Relaxed structures: AuSbSe

Hydrostatic pressure was applied to AuSbSe. The atoms and the lattice relaxed at each pressure.

AuSbSe (C2/m), relaxed in BEEF-vdW (VASP):
{"group": "C2/m", "cell": {"a": 11.913, "b": 4.071, "c": 7.102, "beta": 103.5}, "sites": [["Au", "4i", 0.123, 0, 0.2718], ["Sb", "4i", 0.146, 0.5, 0.5966], ["Se", "4i", 0.1043, 0, 0.8391]]}

AuSbSe (C2/m), at 2 GPa, relaxed in r2SCAN (VASP):
{"group": "C2/m", "cell": {"a": 11.723, "b": 3.912, "c": 6.736, "beta": 104.94}, "sites": [["Au", "4i", 0.1231, 0, 0.2639], ["Sb", "4i", 0.1448, 0.5, 0.5866], ["Se", "4i", 0.1044, 0, 0.8492]]}

AuSbSe (C2/m), at 2 GPa, relaxed in PBEsol (VASP):
{"group": "C2/m", "cell": {"a": 11.689, "b": 3.78, "c": 6.736, "beta": 106.02}, "sites": [["Au", "4i", 0.1195, 0, 0.2612], ["Sb", "4i", 0.1461, 0.5, 0.5876], ["Se", "4i", 0.1064, 0, 0.861]]}

AuSbSe (C2/m), at 2 GPa, relaxed in BEEF-vdW (VASP):
{"group": "C2/m", "cell": {"a": 11.838, "b": 3.919, "c": 7.024, "beta": 104.93}, "sites": [["Au", "4i", 0.1203, 0, 0.2661], ["Sb", "4i", 0.146, 0.5, 0.5958], ["Se", "4i", 0.108, 0, 0.8506]]}

AuSbSe (C2/m), at 4 GPa, relaxed in r2SCAN (VASP):
{"group": "C2/m", "cell": {"a": 11.663, "b": 3.791, "c": 6.768, "beta": 106.14}, "sites": [["Au", "4i", 0.1206, 0, 0.2624], ["Sb", "4i", 0.1448, 0.5, 0.5886], ["Se", "4i", 0.1077, 0, 0.8574]]}

AuSbSe (C2/m), at 4 GPa, relaxed in PBEsol (VASP):
{"group": "C2/m", "cell": {"a": 11.609, "b": 3.646, "c": 6.796, "beta": 107.23}, "sites": [["Au", "4i", 0.1162, 0, 0.261], ["Sb", "4i", 0.1464, 0.5, 0.5916], ["Se", "4i", 0.1116, 0, 0.8715]]}

AuSbSe (C2/m), at 4 GPa, relaxed in BEEF-vdW (VASP):
{"group": "C2/m", "cell": {"a": 11.781, "b": 3.776, "c": 7.023, "beta": 106.19}, "sites": [["Au", "4i", 0.118, 0, 0.263], ["Sb", "4i", 0.1462, 0.5, 0.5969], ["Se", "4i", 0.1111, 0, 0.8596]]}

AuSbSe (C2/m), at 6 GPa, relaxed in r2SCAN (VASP):
{"group": "C2/m", "cell": {"a": 11.607, "b": 3.687, "c": 6.797, "beta": 107.09}, "sites": [["Au", "4i", 0.1188, 0, 0.2612], ["Sb", "4i", 0.1446, 0.5, 0.5906], ["Se", "4i", 0.1107, 0, 0.8645]]}

AuSbSe (C2/m), at 6 GPa, relaxed in PBEsol (VASP):
{"group": "C2/m", "cell": {"a": 11.523, "b": 3.568, "c": 6.81, "beta": 107.85}, "sites": [["Au", "4i", 0.1145, 0, 0.2604], ["Sb", "4i", 0.146, 0.5, 0.5927], ["Se", "4i", 0.1149, 0, 0.877]]}

AuSbSe (C2/m), at 6 GPa, relaxed in BEEF-vdW (VASP):
{"group": "C2/m", "cell": {"a": 11.717, "b": 3.671, "c": 7.015, "beta": 106.98}, "sites": [["Au", "4i", 0.1168, 0, 0.261], ["Sb", "4i", 0.1456, 0.5, 0.5972], ["Se", "4i", 0.1133, 0, 0.8663]]}
